Relaxed structures: Mg3Y3RhAgZn

In Mg3Y3RhAgZn, a fraction x of the Zn atoms was replaced by Au. Every composition used one cell of 18 atoms with 2 of these sites, and the atoms and the lattice relaxed.

Mg6Y6Rh2Ag2ZnAu (P-6), relaxed in PBEsol (Quantum ESPRESSO):
{"group": "P-6", "cell": {"a": 7.595, "c": 7.816}, "sites": [["Ag", "2i", "2/3", "1/3", 0.2489], ["Au", "1c", "1/3", "2/3", 0], ["Mg", "6l", 0.0809, 0.6641, 0.2504], ["Rh", "2g", 0, 0, 0.2492], ["Y", "3j", 0.3072, 0.063, 0], ["Y", "3k", 0.3069, 0.067, 0.5], ["Zn", "1d", "1/3", "2/3", 0.5]]}
